In3GaTe2Se2 (Pm)

This crystal was derived from In3GaSe4 (R3m; itself made from InSe by substitution) by replacing 50% of the Se by Te in an ordered pattern.

VASP relaxed the cell in r2SCAN+D3(BJ), with PBE PAW potentials (Ga_d, Se, In_d, Te), a 450 eV cutoff, Gaussian smearing of 0.02 eV. A copy was also relaxed with the hybrid HSE06+D3 (VASP).

Computing times, on virtual CPUs of a shared Intel Xeon server
Method | k-points | One run
r2SCAN+D3(BJ) (VASP) | 6×4×2 | not given
r2SCAN+D3(BJ) (GPAW) | 6×4×2 | 8.5 min on 8 CPUs
HSE06+D3 (VASP) | 3×2×1 | not given
B3LYP (VASP) | 3×2×1 | not given
One run is the wall time to compute the 16-atom cell from scratch, at fixed geometry with those k-points, plus any analysis of its bands, orbitals and charges, which differs between methods. Semilocal runs correct the energies, forces and stresses of HSE06+D3 (VASP) for a coarse k-mesh, and a single run's time leaves them out.

Spin-orbit coupling is left out of the properties listed below, though the crystal holds Te. HSE06+D3 (VASP): In tests on layered crystals, this functional mostly had a layer's own lattice within 1%, but put the layers 2 to 3% too far apart. The HSE06+D3 k-mesh is coarse, which can put its gap about 0.1 eV off.

Method | Band gap (eV) | Formation energy (eV/atom) | Volume per atom (Å³) | Harmonic-mean electron mass (m_e)
r2SCAN+D3(BJ) | 0.53 | −0.526 | 31.51 | 0.144
HSE06+D3 | 0.95 | n/a | 32.20 | n/a

In r2SCAN+D3(BJ) the gap is direct in this ordered cell; the valence edge is mainly Se p and Te p. Local-orbital LDA in the program SIESTA disagrees on the band gap, giving 0.12 eV. Rev-vdW-DF2 in the program VASP disagrees on the formation energy, giving −0.376 eV/atom.

At 0 K, the machine-learned potential MACE-MPA-0+D3(BJ) finds no imaginary vibration in a supercell of 32 atoms. Its r2SCAN+D3(BJ) energy of mixing from In3GaSe4 and In3GaTe4 in the R3m structure is +10 meV/atom.

Monoclinic, Pm (No. 6), with a = 7.069 Å, b = 4.116 Å, c = 17.413 Å, β = 95.7°
Ga 1b (0.985, 1/2, 0.4960), 1a (0.502, 0, 0.4953)
Se 1a (0.673, 0, 0.0650), 1b (0.098, 1/2, 0.7633), 1b (0.676, 1/2, 0.5549), 1a (0.107, 0, 0.2759)
Te 1b (0.175, 1/2, 0.0817), 1a (0.595, 0, 0.7485), 1a (0.177, 0, 0.5673), 1b (0.603, 1/2, 0.2577)
In 1a (0.954, 0, 0.8342), 1b (0.445, 1/2, 0.8346), 1a (0.987, 0, 0.9945), 1b (0.492, 1/2, 0.9951), 1b (0.960, 1/2, 0.3455), 1a (0.457, 0, 0.3443)